Relaxed structures: Mg2HfTiN4

In Mg2HfTiN4, one Hf atom in 4 was replaced by Zr, Nb or Ta. All runs used one cell of 32 atoms, in which the atoms and the lattice relaxed.

Mg2HfTiN4 (P2/m), relaxed in SG4 (VASP):
{"group": "P2/m", "cell": {"a": 5.332, "b": 3.087, "c": 5.335, "beta": 109.47}, "sites": [["Hf", "1e", 0.5, 0.5, 0], ["Mg", "1a", 0, 0, 0], ["Mg", "1f", 0, 0.5, 0.5], ["N", "2m", 0.2644, 0, 0.7468], ["N", "2n", 0.2687, 0.5, 0.264], ["Ti", "1g", 0.5, 0, 0.5]]}

Zr substituting for Hf in Mg2HfTiN4 (P2/m), 1 in 4, relaxed in r2SCAN (VASP):
{"group": "C2/m", "cell": {"a": 12.377, "b": 6.209, "c": 8.754, "beta": 90.12}, "sites": [["Hf", "2a", 0, 0, 0], ["Hf", "4i", 0.2499, 0.5, 0.4999], ["Mg", "2c", 0, 0, 0.5], ["Mg", "2d", 0, 0.5, 0.5], ["Mg", "4i", 0.25, 0, 0.9999], ["Mg", "8j", 0.1251, 0.2494, 0.2505], ["N", "4i", 0.0078, 0, 0.7524], ["N", "4i", 0.0082, 0.5, 0.7506], ["N", "4i", 0.2422, 0.5, 0.7474], ["N", "4i", 0.2425, 0, 0.7472], ["N", "8j", 0.1228, 0.2481, 0.9911], ["N", "8j", 0.1281, 0.2497, 0.5083], ["Ti", "8j", 0.1252, 0.2498, 0.7496], ["Zr", "2b", 0, 0.5, 0]]}

Zr substituting for Hf in Mg2HfTiN4 (P2/m), 1 in 4, relaxed in PBEsol (VASP):
{"group": "C2/m", "cell": {"a": 12.341, "b": 6.188, "c": 8.727, "beta": 90.07}, "sites": [["Hf", "2a", 0, 0, 0], ["Hf", "4i", 0.2499, 0.5, 0.4999], ["Mg", "2c", 0, 0, 0.5], ["Mg", "2d", 0, 0.5, 0.5], ["Mg", "4i", 0.2499, 0.5, 0.0001], ["Mg", "8j", 0.125, 0.2495, 0.2504], ["N", "4i", 0.0082, 0, 0.7524], ["N", "4i", 0.0087, 0.5, 0.7509], ["N", "4i", 0.2418, 0.5, 0.7474], ["N", "4i", 0.2421, 0, 0.7472], ["N", "8j", 0.1227, 0.2483, 0.9907], ["N", "8j", 0.1281, 0.2498, 0.5087], ["Ti", "8j", 0.1252, 0.2498, 0.7497], ["Zr", "2b", 0, 0.5, 0]]}

Zr substituting for Hf in Mg2HfTiN4 (P2/m), 1 in 4, relaxed in SG4 (VASP):
{"group": "C2/m", "cell": {"a": 12.327, "b": 6.182, "c": 8.719, "beta": 90.09}, "sites": [["Hf", "2a", 0, 0, 0], ["Hf", "4i", 0.2499, 0.5, 0.4999], ["Mg", "2c", 0, 0, 0.5], ["Mg", "2d", 0, 0.5, 0.5], ["Mg", "4i", 0.2499, 0.5, 0.0001], ["Mg", "8j", 0.125, 0.2495, 0.2504], ["N", "4i", 0.0082, 0, 0.7523], ["N", "4i", 0.0086, 0.5, 0.7508], ["N", "4i", 0.2418, 0.5, 0.7475], ["N", "4i", 0.2421, 0, 0.7473], ["N", "8j", 0.1228, 0.2484, 0.9907], ["N", "8j", 0.1279, 0.2498, 0.5087], ["Ti", "8j", 0.1252, 0.2498, 0.7497], ["Zr", "2b", 0, 0.5, 0]]}

Nb substituting for Hf in Mg2HfTiN4 (P2/m), 1 in 4, relaxed in r2SCAN (VASP):
{"group": "C2/m", "cell": {"a": 12.351, "b": 6.17, "c": 8.711, "beta": 90.18}, "sites": [["Hf", "2d", 0, 0.5, 0.5], ["Hf", "4i", 0.2499, 0.5, 0.0008], ["Mg", "2a", 0, 0, 0], ["Mg", "2b", 0, 0.5, 0], ["Mg", "4i", 0.2496, 0, 0.5002], ["Mg", "8j", 0.1254, 0.2499, 0.2502], ["N", "4i", 0.0055, 0, 0.7425], ["N", "4i", 0.0067, 0.5, 0.7475], ["N", "4i", 0.2421, 0.5, 0.7511], ["N", "4i", 0.2428, 0, 0.7511], ["N", "8j", 0.1206, 0.2452, 0.5058], ["N", "8j", 0.1271, 0.2492, 0.9917], ["Nb", "2c", 0, 0, 0.5], ["Ti", "8j", 0.1247, 0.251, 0.7508]]}

Nb substituting for Hf in Mg2HfTiN4 (P2/m), 1 in 4, relaxed in PBEsol (VASP):
{"group": "C2/m", "cell": {"a": 12.318, "b": 6.147, "c": 8.683, "beta": 90.26}, "sites": [["Hf", "2d", 0, 0.5, 0.5], ["Hf", "4i", 0.2499, 0.5, 0.0007], ["Mg", "2a", 0, 0, 0], ["Mg", "2b", 0, 0.5, 0], ["Mg", "4i", 0.2498, 0, 0.5002], ["Mg", "8j", 0.1254, 0.2498, 0.2502], ["N", "4i", 0.0059, 0, 0.7424], ["N", "4i", 0.0071, 0.5, 0.7475], ["N", "4i", 0.2417, 0.5, 0.751], ["N", "4i", 0.2424, 0, 0.7511], ["N", "8j", 0.1205, 0.245, 0.5061], ["N", "8j", 0.1271, 0.2493, 0.9912], ["Nb", "2c", 0, 0, 0.5], ["Ti", "8j", 0.1247, 0.2509, 0.7507]]}

Nb substituting for Hf in Mg2HfTiN4 (P2/m), 1 in 4, relaxed in SG4 (VASP):
{"group": "C2/m", "cell": {"a": 12.304, "b": 6.142, "c": 8.674, "beta": 90.24}, "sites": [["Hf", "2d", 0, 0.5, 0.5], ["Hf", "4i", 0.2499, 0.5, 0.0007], ["Mg", "2a", 0, 0, 0], ["Mg", "2b", 0, 0.5, 0], ["Mg", "4i", 0.2498, 0, 0.5002], ["Mg", "8j", 0.1254, 0.2498, 0.2502], ["N", "4i", 0.0058, 0, 0.7424], ["N", "4i", 0.007, 0.5, 0.7477], ["N", "4i", 0.2418, 0.5, 0.7509], ["N", "4i", 0.2424, 0, 0.7509], ["N", "8j", 0.1206, 0.2448, 0.5061], ["N", "8j", 0.1269, 0.2493, 0.9913], ["Nb", "2c", 0, 0, 0.5], ["Ti", "8j", 0.1246, 0.2509, 0.7507]]}

Ta substituting for Hf in Mg2HfTiN4 (P2/m), 1 in 4, relaxed in r2SCAN (VASP):
{"group": "C2/m", "cell": {"a": 12.349, "b": 6.17, "c": 8.714, "beta": 90.19}, "sites": [["Hf", "2d", 0, 0.5, 0.5], ["Hf", "4i", 0.25, 0.5, 0.0011], ["Mg", "2a", 0, 0, 0], ["Mg", "2b", 0, 0.5, 0], ["Mg", "4i", 0.2498, 0, 0.5006], ["Mg", "8j", 0.1254, 0.2498, 0.2499], ["N", "4i", 0.0052, 0, 0.7419], ["N", "4i", 0.0069, 0.5, 0.7475], ["N", "4i", 0.2419, 0.5, 0.751], ["N", "4i", 0.2431, 0, 0.7513], ["N", "8j", 0.1201, 0.2442, 0.5052], ["N", "8j", 0.127, 0.2491, 0.9917], ["Ta", "2c", 0, 0, 0.5], ["Ti", "8j", 0.1248, 0.2516, 0.7515]]}

Ta substituting for Hf in Mg2HfTiN4 (P2/m), 1 in 4, relaxed in PBEsol (VASP):
{"group": "C2/m", "cell": {"a": 12.318, "b": 6.148, "c": 8.688, "beta": 90.28}, "sites": [["Hf", "2d", 0, 0.5, 0.5], ["Hf", "4i", 0.25, 0.5, 0.001], ["Mg", "2a", 0, 0, 0], ["Mg", "2b", 0, 0.5, 0], ["Mg", "4i", 0.25, 0.5, 0.4995], ["Mg", "8j", 0.1254, 0.2498, 0.2499], ["N", "4i", 0.0056, 0, 0.742], ["N", "4i", 0.0072, 0.5, 0.7475], ["N", "4i", 0.2415, 0.5, 0.751], ["N", "4i", 0.2426, 0, 0.7513], ["N", "8j", 0.1202, 0.2442, 0.5057], ["N", "8j", 0.127, 0.2492, 0.9912], ["Ta", "2c", 0, 0, 0.5], ["Ti", "8j", 0.1248, 0.2515, 0.7514]]}

Ta substituting for Hf in Mg2HfTiN4 (P2/m), 1 in 4, relaxed in SG4 (VASP):
{"group": "C2/m", "cell": {"a": 12.304, "b": 6.143, "c": 8.678, "beta": 90.26}, "sites": [["Hf", "2d", 0, 0.5, 0.5], ["Hf", "4i", 0.25, 0.5, 0.001], ["Mg", "2a", 0, 0, 0], ["Mg", "2b", 0, 0.5, 0], ["Mg", "4i", 0.2499, 0.5, 0.4995], ["Mg", "8j", 0.1254, 0.2498, 0.2499], ["N", "4i", 0.0056, 0, 0.7421], ["N", "4i", 0.0072, 0.5, 0.7477], ["N", "4i", 0.2416, 0.5, 0.7509], ["N", "4i", 0.2426, 0, 0.7511], ["N", "8j", 0.1203, 0.2442, 0.5056], ["N", "8j", 0.1268, 0.2492, 0.9913], ["Ta", "2c", 0, 0, 0.5], ["Ti", "8j", 0.1248, 0.2514, 0.7514]]}
